Relaxed structures from a DFT study of Al on Ca's site in CaF2 (Fm-3m)

They can include metastable forms and reference structures, such as a clean host or a free molecule. Learned potentials proposed many of the starting structures, and made any amorphous part.

A periodic cell (20 Ca and 40 F atoms), relaxed in r2SCAN:
60
Lattice="-2.7192 5.4383 8.1575 8.1575 5.4383 2.7192 -8.1575 5.4383 -2.7192" pbc="T T T"
F -4.079 4.079 -1.36
F -6.798 6.798 -1.36
F -4.079 6.798 -1.36
Ca 0 0 0
Ca -2.719 2.719 0
Ca -5.438 5.438 0
Ca 0 5.438 0
Ca -2.719 8.158 0
F -4.079 4.079 1.36
F -1.36 4.079 1.36
F 1.36 4.079 1.36
F 4.079 4.079 1.36
F -6.798 6.798 1.36
F -4.079 6.798 1.36
F -1.36 6.798 1.36
F 1.36 6.798 1.36
F 4.079 6.798 1.36
F -4.079 9.517 1.36
F -1.36 9.517 1.36
F 1.36 9.517 1.36
Ca 0 2.719 2.719
Ca -2.719 5.438 2.719
Ca 2.719 5.438 2.719
Ca -5.438 8.158 2.719
Ca 0 8.158 2.719
Ca -2.719 10.877 2.719
F -1.36 4.079 4.079
F 1.36 4.079 4.079
F -4.079 6.798 4.079
F -1.36 6.798 4.079
F 1.36 6.798 4.079
F 4.079 6.798 4.079
F 6.798 6.798 4.079
F -9.517 9.517 4.079
F -6.798 9.517 4.079
F -4.079 9.517 4.079
F -1.36 9.517 4.079
F 1.36 9.517 4.079
F -4.079 12.236 4.079
F -1.36 12.236 4.079
Ca 0 5.438 5.438
Ca -2.719 8.158 5.438
Ca 2.719 8.158 5.438
Ca -5.438 10.877 5.438
Ca 0 10.877 5.438
Ca -2.719 13.596 5.438
F -4.079 6.798 6.798
F -1.36 6.798 6.798
F 1.36 6.798 6.798
F -4.079 9.517 6.798
F -1.36 9.517 6.798
F 1.36 9.517 6.798
F 4.079 9.517 6.798
F -4.079 12.236 6.798
F -1.36 12.236 6.798
F 1.36 12.236 6.798
Ca 0 8.158 8.158
Ca 2.719 10.877 8.158
Ca 0 13.596 8.158
F 4.079 9.517 9.517

A periodic cell (1 Al, 19 Ca and 40 F atoms, charge +1), relaxed in r2SCAN:
60
Lattice="-2.7192 5.4383 8.1575 8.1575 5.4383 2.7192 -8.1575 5.4383 -2.7192" pbc="T T T"
F -7.104 6.47 -1.715
F -4.227 6.794 -1.357
F -4.037 4.066 -1.331
Ca -2.785 8.099 -0.062
Ca -5.437 5.384 0.009
Ca 0.004 5.442 0.006
Ca -2.696 2.724 0.076
Al 0.033 10.85 0.06
F -1.041 9.867 1.027
F -6.794 6.826 1.227
F 4.01 4.079 1.345
F -1.344 6.957 1.323
F 1.323 3.935 1.35
F -4.074 4.07 1.359
F -1.365 4.199 1.42
F 1.426 6.702 1.376
F -4.097 6.771 1.403
F 1.424 9.439 1.382
F -3.952 9.486 1.368
Ca 2.756 5.397 2.735
Ca 0.062 8.146 2.702
Ca -5.438 8.158 2.725
Ca -2.729 10.934 2.722
Ca -0.063 2.778 2.784
Ca -2.732 5.48 2.754
F -1.356 9.522 3.93
F -1.337 6.804 4.006
F 1.4 4.105 4.098
F 1.365 6.808 4.075
F 4.046 6.782 4.075
F -6.935 9.489 4.08
F -4.117 9.541 4.069
F 1.355 9.531 4.095
F -4.082 12.24 4.083
F -1.376 12.24 4.142
F -1.355 4.084 4.226
F -4.08 6.827 4.22
F 6.73 6.93 4.219
F -9.885 9.904 4.381
Ca 0.008 5.503 5.441
Ca -2.646 8.211 5.38
Ca 2.72 8.16 5.44
Ca -5.477 10.829 5.431
Ca 0.017 10.921 5.404
Ca -2.782 13.577 5.448
F -1.238 6.981 6.641
F -1.356 9.659 6.741
F 1.409 6.782 6.811
F -4.047 9.336 6.815
F 1.36 9.515 6.786
F 4.092 9.534 6.753
F -4.136 12.09 6.797
F 1.374 12.216 6.765
F -1.372 12.41 6.839
F -3.714 6.381 7.18
Ca -0.009 8.184 8.092
Ca 2.727 10.812 8.155
Ca 0.061 13.544 8.225
F 3.916 9.32 9.403
F 1.519 12.235 9.518

A periodic cell (1 Al, 19 Ca and 40 F atoms, charge -1), relaxed in r2SCAN:
60
Lattice="-2.7192 5.4383 8.1575 8.1575 5.4383 2.7192 -8.1575 5.4383 -2.7192" pbc="T T T"
F -6.64 6.946 -1.197
Ca -2.711 2.723 0.003
Ca -5.435 5.446 0.005
Ca 0.007 5.45 0.005
Ca -2.719 8.162 0.001
F -1.357 4.115 1.342
F -4.078 6.809 1.349
F -1.363 6.789 1.337
F -4.077 4.08 1.357
F 1.345 4.123 1.366
F 4.059 4.088 1.377
F -6.796 6.793 1.434
F 1.342 6.785 1.37
F 4.045 6.794 1.381
F -4.117 9.527 1.362
F -1.458 9.431 1.455
F 1.486 9.408 1.492
Ca 0.003 2.716 2.721
Ca -2.712 5.444 2.701
Ca 2.699 5.443 2.724
Ca -5.435 8.162 2.726
Ca 0 8.172 2.724
Ca -2.712 10.884 2.722
F -1.364 4.093 4.046
F -4.071 6.796 4.041
F -1.368 6.795 4.031
F -9.419 9.436 3.989
F 1.351 4.079 4.089
F 1.343 6.805 4.09
F 4.026 6.798 4.082
F -6.753 9.529 4.087
F -4.057 9.517 4.079
F -1.344 9.531 4.12
F 1.361 9.526 4.138
F -4.05 12.244 4.077
F -1.34 12.232 4.134
F 6.665 6.924 4.211
Ca 0.006 5.447 5.444
Ca -2.7 8.16 5.443
Ca 2.723 8.163 5.447
Ca -5.403 10.881 5.444
Ca -2.696 13.601 5.436
Ca 0.005 10.882 5.473
F -4.173 6.894 6.697
F -1.223 6.92 6.672
F 1.421 6.796 6.808
F -6.743 9.529 6.793
F -4.046 9.545 6.797
F 1.371 9.522 6.825
F 4.086 9.525 6.777
F -1.349 9.551 6.826
F -6.728 12.228 6.79
F -4.043 12.239 6.791
F -1.344 12.23 6.829
F 1.373 12.246 6.833
Ca 0.004 8.152 8.174
Ca 2.721 10.887 8.162
Ca 0.006 13.611 8.178
F 4.023 9.466 9.455
Al 5.395 10.83 10.825

A periodic cell (1 Al, 19 Ca and 40 F atoms, atomic moments summing to 0.5 μB), relaxed in r2SCAN:
60
Lattice="-2.7192 5.4383 8.1575 8.1575 5.4383 2.7192 -8.1575 5.4383 -2.7192" pbc="T T T"
F -6.922 6.508 -1.49
F -4.099 4.073 -1.365
F -4.141 6.805 -1.368
Ca -2.728 8.173 -0.053
Ca -2.694 2.696 -0.007
Ca -5.394 5.427 0.027
Ca -0.004 5.461 0.008
Al 0.261 10.624 0.262
F -1.089 9.675 1.244
F -4.067 4.07 1.343
F 4.028 4.081 1.346
F -6.784 6.81 1.295
F -4.076 6.796 1.325
F -1.372 6.9 1.342
F 1.336 9.51 1.34
F 1.344 3.98 1.358
F -1.34 4.166 1.398
F 1.346 6.778 1.385
F 4.02 6.773 1.369
F -3.988 9.506 1.361
Ca -0.039 2.736 2.743
Ca 2.715 5.413 2.721
Ca -2.718 5.454 2.709
Ca -5.426 8.168 2.703
Ca -2.715 10.912 2.719
Ca -0.006 8.115 2.759
F -4.072 6.808 3.996
F -1.364 6.772 4.039
F -1.367 9.507 4.023
F 1.377 4.092 4.085
F 1.342 6.8 4.098
F 4.027 6.774 4.074
F -6.858 9.494 4.072
F -4.108 9.539 4.075
F 1.363 9.522 4.053
F -4.058 12.246 4.083
F -1.354 12.228 4.142
F -1.344 4.067 4.182
F 6.674 6.95 4.235
F -9.634 9.68 4.361
Ca -2.741 8.159 5.446
Ca 2.734 8.156 5.434
Ca -5.445 10.863 5.443
Ca 0.003 10.884 5.426
Ca -0.005 5.471 5.464
Ca -2.756 13.608 5.452
F -4.263 6.979 6.601
F -1.229 6.953 6.664
F 4.095 9.527 6.746
F 1.417 6.785 6.807
F 1.358 9.508 6.771
F -4.074 9.571 6.827
F -1.364 9.614 6.785
F -4.097 12.207 6.796
F 1.367 12.229 6.767
F -1.36 12.33 6.819
Ca -0.007 8.172 8.111
Ca 2.742 10.878 8.158
Ca 0.047 13.544 8.169
F 3.97 9.406 9.408

A periodic cell (1 Al, 19 Ca and 40 F atoms, charge +1), relaxed in r2SCAN:
60
Lattice="-2.7192 5.4383 8.1575 8.1575 5.4383 2.7192 -8.1575 5.4383 -2.7192" pbc="T T T"
F -6.938 6.342 -1.55
F -4.173 6.809 -1.374
Ca -2.753 8.111 -0.077
Ca -2.729 2.76 0.009
Ca -5.424 5.377 0.003
F -0.933 9.968 0.935
F -1.115 1.505 1.141
F 1.304 3.91 1.331
F -4.073 4.071 1.342
F 1.381 6.628 1.334
F -6.797 6.849 1.259
F 3.972 4.1 1.368
F -1.382 4.172 1.428
F -4.092 6.788 1.379
F -1.365 6.955 1.376
F -3.946 9.497 1.354
F 1.618 9.232 1.577
Ca 2.749 5.436 2.733
Ca -2.729 5.495 2.742
Ca 0.089 8.137 2.711
Ca -5.443 8.166 2.708
Ca -2.697 10.919 2.661
Ca -0.034 2.794 2.776
F -1.373 9.514 3.894
F -4.108 9.567 4.043
F -4.111 12.237 4.046
F -1.389 12.249 4.001
F 1.382 4.128 4.093
F -1.336 6.812 4.136
F 1.383 6.799 4.09
F 4.146 6.8 4.063
F -6.938 9.496 4.064
F 1.333 9.554 4.149
F -1.353 4.076 4.24
F -4.086 6.85 4.154
F -9.95 9.967 4.479
Ca -2.694 8.233 5.361
Ca 2.717 8.181 5.428
Ca -5.475 10.875 5.403
Ca 0.004 10.934 5.395
Ca -2.813 13.576 5.421
Ca -0.032 5.477 5.477
F -1.342 9.611 6.708
F 4.099 9.553 6.705
F 1.287 6.801 6.793
F -4.031 9.35 6.806
F -6.696 9.538 6.77
F 1.347 9.508 6.792
F -4.104 12.067 6.802
F 1.368 12.226 6.757
F -1.361 12.394 6.758
F -3.942 6.347 6.964
F -1.61 6.947 6.993
Al -2.722 5.763 8.145
Ca 0.006 8.2 8.13
Ca -2.721 10.847 8.147
Ca 2.698 10.814 8.131
Ca 0.03 13.546 8.212
F 3.815 9.232 9.275
F 1.449 12.248 9.511

A periodic cell (1 Al, 19 Ca and 40 F atoms, charge +1), relaxed in r2SCAN:
60
Lattice="-2.7192 5.4383 8.1575 8.1575 5.4383 2.7192 -8.1575 5.4383 -2.7192" pbc="T T T"
Al -8.047 5.566 -2.604
F -6.864 6.761 -1.47
F -4.239 4.076 -1.356
F -4.097 6.807 -1.326
Ca -2.788 2.765 -0.065
Ca 0.001 5.41 0.01
Ca -5.433 5.469 0.019
Ca -2.698 8.149 0.097
F 1.027 9.79 1.01
F -1.343 3.898 1.318
F -6.801 6.781 1.323
F 4.017 6.79 1.346
F -4.137 9.533 1.347
F -4.096 4.096 1.402
F 1.431 4.105 1.384
F -1.357 6.646 1.404
F -4.081 6.795 1.366
F 1.337 6.898 1.362
F -1.499 9.311 1.586
Ca 0.041 2.729 2.715
Ca 2.742 5.465 2.738
Ca -5.439 8.161 2.722
Ca -2.738 10.806 2.731
Ca -2.736 5.405 2.754
Ca -0.068 8.083 2.78
F 7.054 6.414 3.79
F -9.352 9.297 3.893
F -1.355 12.221 3.947
F -1.356 4.064 3.994
F -4.072 6.783 4.042
F 1.365 9.482 3.953
F 1.35 4.058 4.074
F 1.393 6.769 4.104
F 4.187 6.826 4.091
F -6.743 9.534 4.102
F -4.087 9.513 4.088
F -4.111 12.217 4.074
F -1.362 6.783 4.212
F -1.362 9.512 4.176
Ca 0.005 5.362 5.437
Ca -2.787 8.175 5.438
Ca 0.021 10.839 5.411
Ca -5.474 10.918 5.436
Ca -2.644 13.538 5.399
Ca 2.718 8.151 5.451
F -4.207 6.992 6.72
F 1.233 6.822 6.804
F 1.375 9.537 6.774
F -4.142 9.656 6.799
F -1.371 12.073 6.755
F 1.359 12.232 6.771
F -4.079 12.412 6.808
F -1.378 9.332 6.854
F -1.69 6.397 7.023
F 4.075 9.489 6.957
Ca -0.013 13.553 8.088
Ca 0.073 8.213 8.21
Ca 2.744 10.956 8.171
F 1.535 9.511 9.514
F 4.51 9.972 9.998

A periodic cell (1 Al, 19 Ca and 40 F atoms, atomic moments summing to 0.5 μB), relaxed in r2SCAN:
60
Lattice="-2.7192 5.4383 8.1575 8.1575 5.4383 2.7192 -8.1575 5.4383 -2.7192" pbc="T T T"
F -6.912 6.742 -1.469
F -4.107 6.817 -1.32
Al 0.028 0.543 0.023
Ca -2.732 2.759 0.005
Ca -5.42 5.42 0.024
Ca 0.022 5.412 0.027
Ca -2.663 8.165 0.041
F -6.774 6.811 1.321
F -1.349 4.02 1.37
F 1.373 4.021 1.397
F -4.061 4.084 1.36
F 4.065 4.105 1.398
F -1.309 6.738 1.401
F 1.406 6.732 1.359
F -4.05 6.796 1.409
F -4.107 9.529 1.383
F -1.459 9.402 1.519
F 1.537 9.383 1.523
Ca 2.749 5.45 2.739
Ca -2.685 5.455 2.744
Ca -5.418 8.15 2.742
Ca 0.037 8.166 2.722
Ca -2.687 10.85 2.738
Ca 0.018 2.762 2.79
F 6.963 6.75 3.961
F -9.354 9.388 3.961
F -1.346 12.254 4.045
F -1.346 4.103 4.058
F 1.37 4.091 4.114
F 1.415 6.798 4.103
F 4.167 6.811 4.101
F -6.707 9.534 4.104
F -4.031 9.521 4.091
F -1.316 9.544 4.148
F -4.074 12.235 4.1
F -4.048 6.813 4.162
F -1.315 6.813 4.164
F 1.386 9.529 4.161
Ca -2.671 8.196 5.418
Ca 0.024 5.411 5.471
Ca 2.748 8.159 5.465
Ca -5.409 10.891 5.464
Ca 0.032 10.89 5.459
Ca -2.707 13.607 5.484
F 1.328 6.812 6.823
F -6.723 9.548 6.81
F -4.033 9.457 6.803
F -1.313 9.461 6.839
F 1.396 9.52 6.847
F 4.11 9.533 6.762
F -4.065 12.172 6.842
F -1.356 12.169 6.804
F 1.387 12.231 6.798
F -3.907 6.746 6.953
F -1.462 6.745 6.964
Ca 0.07 8.195 8.201
Ca 2.755 10.855 8.179
Ca 0.013 13.604 8.162
F 3.963 9.393 9.403
F 1.447 12.254 9.527

A periodic cell (1 Al, 19 Ca and 40 F atoms, atomic moments summing to 0.5 μB), relaxed in r2SCAN:
60
Lattice="-2.7192 5.4383 8.1575 8.1575 5.4383 2.7192 -8.1575 5.4383 -2.7192" pbc="T T T"
F -6.663 6.913 -1.253
Ca -2.745 2.759 0.006
Ca -5.455 5.436 0
Ca -2.715 8.141 0.048
F -1.36 4.035 1.348
F 1.378 4.112 1.35
F 1.359 6.758 1.333
F -4.133 9.531 1.344
F -4.081 4.083 1.391
F -1.353 6.721 1.37
F -6.815 6.791 1.404
F -4.077 6.804 1.385
F -1.484 9.376 1.472
F 1.529 9.36 1.535
Ca 0.021 2.688 2.679
Ca -2.719 5.437 2.733
Ca 2.72 5.451 2.713
Ca -5.453 8.165 2.712
Ca 0.015 8.168 2.708
Ca -2.704 10.868 2.674
F 6.855 6.721 3.898
F -1.364 4.078 4.045
F -9.498 9.481 4.013
F -1.372 12.246 4.014
F 1.334 4.07 4.064
F -4.086 6.808 4.108
F -1.358 6.809 4.128
F 1.373 6.783 4.081
F 4.1 6.821 4.079
F -6.783 9.534 4.072
F -4.073 9.529 4.055
F -1.359 9.547 4.105
F -4.095 12.238 4.073
F 1.352 9.512 4.154
Ca -0.002 5.41 5.424
Ca -2.716 8.212 5.389
Ca -5.434 10.899 5.428
Ca -0.003 10.87 5.444
Ca -2.689 13.584 5.416
Ca 2.703 8.154 5.453
F -4.031 6.771 6.832
F 1.271 6.805 6.795
F -1.348 9.435 6.806
F -6.735 9.539 6.788
F -4.062 9.526 6.774
F 1.354 9.523 6.83
F -6.738 12.235 6.805
F -1.364 12.198 6.768
F -4.058 12.322 6.798
F 1.348 12.251 6.808
F -1.603 6.639 6.883
F 4.068 9.517 6.855
Al -2.906 5.625 7.81
Ca -2.712 10.866 8.15
Ca 2.673 10.896 8.121
Ca 0.013 8.152 8.206
Ca -0.025 13.628 8.166
F 1.427 9.515 9.521
F 1.385 12.249 9.517
F 4.223 9.774 9.61

A periodic cell (1 Al, 19 Ca and 40 F atoms, charge -1), relaxed in r2SCAN:
60
Lattice="-2.7192 5.4383 8.1575 8.1575 5.4383 2.7192 -8.1575 5.4383 -2.7192" pbc="T T T"
F -6.623 6.975 -1.165
Ca -2.759 2.719 -0.017
Ca -5.474 5.42 -0.014
Ca -2.775 8.127 -0.024
F -1.392 4.116 1.315
F 1.316 4.113 1.331
F -4.118 6.787 1.326
F -1.41 6.799 1.313
F -4.122 9.498 1.34
F -1.428 9.479 1.342
F -4.121 4.057 1.357
F -6.836 6.767 1.423
F 1.299 6.763 1.351
F 3.997 6.772 1.361
F 1.452 9.365 1.484
Ca -0.03 2.701 2.692
Ca -2.756 5.419 2.679
Ca 2.663 5.42 2.698
Ca -5.475 8.143 2.705
Ca -0.032 8.139 2.711
Ca -2.753 10.869 2.706
F -1.402 4.068 4.017
F -4.116 6.767 4.013
F -1.415 6.767 3.99
F -9.45 9.398 3.956
F 1.327 4.057 4.062
F 1.307 6.785 4.067
F 3.98 6.769 4.059
F -6.791 9.508 4.067
F -4.097 9.497 4.051
F -1.385 9.506 4.059
F 1.318 9.5 4.12
F -4.074 12.226 4.055
F -1.371 12.206 4.113
F 6.585 6.939 4.217
Ca -0.027 5.425 5.418
Ca -2.74 8.146 5.418
Ca 2.686 8.138 5.431
Ca -5.435 10.861 5.418
Ca -2.713 13.574 5.405
Ca -0.038 10.857 5.454
F -4.256 6.91 6.644
F -1.196 6.964 6.578
F 1.403 6.769 6.788
F -6.784 9.512 6.774
F -4.087 9.548 6.776
F -1.397 9.547 6.795
F 1.335 9.503 6.801
F 4.044 9.501 6.809
F -6.758 12.2 6.766
F -1.382 12.216 6.809
F 1.333 12.227 6.812
F -4.084 12.269 6.764
Ca -0.034 8.132 8.143
Ca -2.75 10.88 8.135
Ca 2.668 10.88 8.136
Al -2.92 16.131 8.081
Ca -0.027 13.59 8.156
F 1.34 9.501 9.509
F 4.077 9.543 9.541

A periodic cell (1 Al, 19 Ca and 40 F atoms, charge -1), relaxed in r2SCAN:
60
Lattice="-2.7192 5.4383 8.1575 8.1575 5.4383 2.7192 -8.1575 5.4383 -2.7192" pbc="T T T"
F -6.616 6.956 -1.179
Ca -2.718 2.731 -0.003
Ca -5.431 5.436 -0.004
Ca -2.716 8.143 -0.01
F -1.357 4.095 1.324
F -1.357 6.791 1.327
F -4.072 4.074 1.357
F 1.353 4.113 1.358
F 4.069 4.081 1.37
F -6.789 6.789 1.436
F -4.069 6.798 1.355
F 1.352 6.755 1.357
F 4.071 6.793 1.37
F -4.093 9.516 1.358
F -1.421 9.465 1.405
F 1.544 9.353 1.538
Ca 0.024 2.71 2.713
Ca -2.701 5.437 2.697
Ca 2.714 5.437 2.713
Al 7.968 5.432 2.685
Ca -5.424 8.156 2.726
Ca 0.028 8.16 2.712
Ca -2.706 10.878 2.724
F -9.331 9.36 3.904
F -1.355 4.087 4.005
F -1.356 6.784 4.007
F 1.371 4.073 4.081
F -4.064 6.791 4.064
F 1.367 6.798 4.078
F 4.054 6.791 4.078
F 6.714 6.865 4.146
F -6.71 9.521 4.086
F -4.029 9.509 4.069
F -1.332 9.521 4.094
F -4.029 12.239 4.069
F -1.327 12.226 4.103
F 1.368 9.521 4.153
Ca 0.018 5.438 5.44
Ca -2.669 8.146 5.433
Ca 2.73 8.153 5.445
Ca -5.385 10.874 5.434
Ca -2.672 13.6 5.431
Ca 0.013 10.871 5.467
F -1.173 6.948 6.627
F -4.129 6.824 6.76
F 1.449 6.782 6.802
F -6.714 9.534 6.788
F -4.033 9.509 6.78
F -1.344 9.548 6.816
F 1.38 9.51 6.827
F 4.091 9.521 6.782
F -6.717 12.22 6.785
F -4.034 12.232 6.782
F -1.339 12.199 6.818
F 1.381 12.235 6.824
Ca 2.716 10.873 8.148
Ca 0.007 8.134 8.165
Ca -2.703 10.875 8.153
Ca 0.009 13.614 8.164
F 4.031 9.478 9.471

A periodic cell (1 Al, 19 Ca and 40 F atoms, charge +1), relaxed in r2SCAN:
60
Lattice="-2.7192 5.4383 8.1575 8.1575 5.4383 2.7192 -8.1575 5.4383 -2.7192" pbc="T T T"
F -6.938 6.348 -1.525
F -4.146 6.805 -1.342
Al 0.042 0.271 0.015
Ca -5.395 5.387 0.038
Ca 0.028 5.4 0.022
Ca -2.73 8.099 -0.034
Ca -2.689 2.744 0.051
F -0.885 9.931 0.967
F -1.154 1.474 1.246
F -6.765 6.845 1.293
F 1.33 3.895 1.359
F -4.044 4.066 1.372
F 4.005 4.092 1.393
F 1.418 6.622 1.37
F -4.061 6.78 1.422
F -1.33 6.947 1.4
F -3.904 9.495 1.388
F -1.352 4.172 1.463
F 1.657 9.23 1.612
Ca 0.106 8.136 2.738
Ca -5.407 8.161 2.743
Ca -2.653 10.928 2.686
Ca -0.009 2.776 2.808
Ca 2.781 5.422 2.768
Ca -2.697 5.493 2.779
F -1.343 9.509 3.927
F 1.415 4.123 4.125
F 1.405 6.798 4.118
F 4.151 6.796 4.097
F -6.906 9.492 4.095
F -4.072 9.562 4.076
F -4.07 12.236 4.081
F -1.356 12.24 4.059
F -4.051 6.843 4.198
F -1.301 6.804 4.156
F 1.365 9.549 4.182
F -1.319 4.07 4.273
F -9.91 9.918 4.516
Ca -2.653 8.221 5.392
Ca -5.443 10.859 5.432
Ca 0.036 10.933 5.429
Ca 0.004 5.478 5.508
Ca 2.747 8.174 5.461
Ca -2.763 13.565 5.462
F 4.132 9.546 6.745
F -1.306 9.599 6.741
F 1.333 6.796 6.824
F -3.992 9.33 6.842
F -6.663 9.531 6.811
F 1.383 9.502 6.836
F -4.081 12.058 6.832
F 1.403 12.217 6.784
F -1.333 12.377 6.809
F -3.895 6.339 7.03
F -1.54 6.899 6.986
Ca 0.027 8.181 8.157
Ca 2.736 10.822 8.169
Ca 0.066 13.542 8.233
F 3.85 9.229 9.315
F 1.482 12.244 9.543

A periodic cell (1 Al, 38 Ca and 78 F atoms, charge +1), relaxed in r2SCAN:
117
Lattice="-8.1575 5.4383 8.1575 -8.1575 -8.1575 5.4383 8.1575 5.4383 8.1575" pbc="T T T"
F -1.054 -1.027 1.02
Ca -2.752 0.075 2.75
F 1.338 1.352 3.922
F -4.061 -4.048 4.043
F -1.357 -1.347 3.952
F -4.081 -1.322 4.084
F -4.103 1.392 4.107
F -1.384 1.383 4.147
Ca -5.415 -5.403 5.359
Ca -2.716 -2.704 5.42
Ca -5.451 0.017 5.45
Ca -0.014 0.002 5.423
Ca 2.684 2.705 5.397
Ca -2.759 2.74 5.473
F -7.128 -7.109 6.445
F 1.341 1.359 6.734
F -6.8 -4.194 6.79
F -4.085 -4.07 6.763
F -6.8 -1.355 6.801
F -4.08 -1.356 6.797
F -1.363 -1.359 6.798
F -4.09 1.357 6.838
F -1.374 1.359 6.816
F -6.805 1.488 6.809
F -4.237 4.088 6.813
F -1.423 4.09 6.805
F 1.323 4.08 6.785
F 3.996 4.066 6.78
F -7.162 4.437 7.114
Ca -5.447 -2.731 8.147
Ca -0.006 2.725 8.14
Ca -8.234 -5.399 8.186
Ca -8.152 0.009 8.16
Ca -2.713 -0.016 8.176
Ca -5.417 2.689 8.228
Al -8.13 5.403 8.215
Ca -2.739 5.439 8.158
Ca 2.729 5.436 8.159
F -6.827 -4.077 9.509
F -4.1 -4.111 9.491
F -9.543 -4.047 9.536
F -6.79 -1.367 9.519
F -4.076 -1.399 9.517
F -9.511 -1.3 9.519
F -6.779 1.319 9.542
F -4.062 1.332 9.545
F -1.336 1.347 9.52
F 1.383 1.378 9.482
F -9.505 1.508 9.504
F -4.042 4.054 9.532
F -1.345 4.066 9.515
F 1.403 4.084 9.506
F 4.219 4.089 9.51
F -1.358 -1.369 9.646
F -6.758 4.03 9.556
Ca 0.078 0.024 10.842
Ca -2.74 -2.801 10.853
Ca -8.161 -2.701 10.885
Ca -10.853 0.039 10.863
Ca -5.401 -0.035 10.896
Ca -8.096 2.695 10.903
Ca -2.693 2.672 10.891
Ca 2.747 2.755 10.856
Ca -5.42 5.372 10.891
Ca -0.005 5.422 10.869
F -6.743 -1.364 12.249
F -3.922 -1.377 12.246
F -12.165 -1.344 12.225
F -9.487 -1.349 12.237
F -1.344 1.197 12.244
F -9.494 1.375 12.229
F 1.372 1.436 12.214
F -4.076 4.037 12.232
F -1.355 4.013 12.236
F 1.365 4.1 12.235
F -4.099 6.762 12.216
F -1.391 6.765 12.216
F 1.326 6.799 12.248
F -6.776 1.344 12.258
F -4.066 1.335 12.273
F -6.794 4.071 12.261
F -0.985 -1.757 12.618
Ca -8.161 -0.006 13.609
Ca -5.438 2.703 13.623
Ca 0.007 2.71 13.597
Ca -2.725 5.401 13.582
Ca -0.08 8.126 13.567
Ca -2.733 0.007 13.676
F -1.5 9.367 14.821
F -12.386 -1.367 14.937
F -9.574 -1.371 14.95
F -9.529 1.361 14.93
F -6.814 4.077 14.935
F -4.092 6.79 14.907
F -6.828 -1.361 14.964
F -4.146 -1.351 14.978
F -6.81 1.359 15.011
F -4.085 1.358 14.993
F -1.366 1.408 14.963
F -4.083 4.074 14.952
F -1.348 4.074 14.954
F -1.368 6.726 14.95
F -1.458 -1.259 15.084
Ca -2.754 8.129 16.236
Ca -10.915 -0.019 16.278
Ca -8.17 2.716 16.321
Ca -2.723 2.751 16.326
Ca -5.444 5.449 16.274
Ca -5.472 0.015 16.358
F -9.539 1.339 17.603
F -6.8 4.082 17.604
F -4.078 6.811 17.641
F -4.092 1.393 17.693
F -4.075 4.12 17.666
F -6.814 1.365 17.816
Ca -5.423 2.795 19.009
F -6.658 4.223 20.256

A periodic cell (39 Ca and 78 F atoms), relaxed in r2SCAN:
117
Lattice="-8.1575 5.4383 8.1575 -8.1575 -8.1575 5.4383 8.1575 5.4383 8.1575" pbc="T T T"
Ca 0 0 0
F -1.36 -1.36 1.36
Ca -2.719 0 2.719
F -4.079 -4.079 4.079
F -4.079 -1.36 4.079
F -1.36 -1.36 4.079
F -4.079 1.36 4.079
F -1.36 1.36 4.079
F 1.36 1.36 4.079
Ca -5.438 -5.438 5.438
Ca -2.719 -2.719 5.438
Ca -5.438 0 5.438
Ca 0 0 5.438
Ca -2.719 2.719 5.438
Ca 2.719 2.719 5.438
F -6.798 -6.798 6.798
F -6.798 -4.079 6.798
F -4.079 -4.079 6.798
F -6.798 -1.36 6.798
F -4.079 -1.36 6.798
F -1.36 -1.36 6.798
F -6.798 1.36 6.798
F -4.079 1.36 6.798
F -1.36 1.36 6.798
F 1.36 1.36 6.798
F -6.798 4.079 6.798
F -4.079 4.079 6.798
F -1.36 4.079 6.798
F 1.36 4.079 6.798
F 4.079 4.079 6.798
Ca -8.158 -5.438 8.158
Ca -5.438 -2.719 8.158
Ca -8.158 0 8.158
Ca -2.719 0 8.158
Ca -5.438 2.719 8.158
Ca 0 2.719 8.157
Ca -2.719 5.438 8.158
Ca 2.719 5.438 8.157
F -9.517 -4.079 9.517
F -6.798 -4.079 9.517
F -4.079 -4.079 9.517
F -9.517 -1.36 9.517
F -6.798 -1.36 9.517
F -4.079 -1.36 9.517
F -1.36 -1.36 9.517
F -9.517 1.36 9.517
F -6.798 1.36 9.517
F -4.079 1.36 9.517
F -1.36 1.36 9.517
F 1.36 1.36 9.517
F -6.798 4.079 9.517
F -4.079 4.079 9.517
F -1.36 4.079 9.517
F 1.36 4.079 9.517
F 4.079 4.079 9.517
Ca -8.158 -2.719 10.877
Ca -2.719 -2.719 10.877
Ca -10.877 0 10.877
Ca -5.438 0 10.877
Ca 0 0 10.877
Ca -8.158 2.719 10.877
Ca -2.719 2.719 10.877
Ca 2.719 2.719 10.877
Ca -5.438 5.438 10.877
Ca 0 5.438 10.877
F -12.236 -1.36 12.236
F -9.517 -1.36 12.236
F -6.798 -1.36 12.236
F -4.079 -1.36 12.236
F -1.36 -1.36 12.236
F -9.517 1.36 12.236
F -6.798 1.36 12.236
F -4.079 1.36 12.236
F -1.36 1.36 12.236
F 1.36 1.36 12.236
F -6.798 4.079 12.236
F -4.079 4.079 12.236
F -1.36 4.079 12.236
F 1.36 4.079 12.236
F -4.079 6.798 12.236
F -1.36 6.798 12.236
F 1.36 6.798 12.236
Ca -8.158 0 13.596
Ca -2.719 0 13.596
Ca -5.438 2.719 13.596
Ca 0 2.719 13.596
Ca -2.719 5.438 13.596
Ca 0 8.158 13.596
F -12.236 -1.36 14.955
F -9.517 -1.36 14.955
F -6.798 -1.36 14.955
F -4.079 -1.36 14.955
F -1.36 -1.36 14.955
F -9.517 1.36 14.955
F -6.798 1.36 14.955
F -4.079 1.36 14.955
F -1.36 1.36 14.955
F -6.798 4.079 14.955
F -4.079 4.079 14.955
F -1.36 4.079 14.955
F -4.079 6.798 14.955
F -1.36 6.798 14.955
F -1.36 9.517 14.955
Ca -10.877 0 16.315
Ca -5.438 0 16.315
Ca -8.158 2.719 16.315
Ca -2.719 2.719 16.315
Ca -5.438 5.438 16.315
Ca -2.719 8.158 16.315
F -9.517 1.36 17.674
F -6.798 1.36 17.675
F -4.079 1.36 17.674
F -6.798 4.079 17.674
F -4.079 4.079 17.674
F -4.079 6.798 17.674
Ca -5.438 2.719 19.034
F -6.798 4.079 20.394
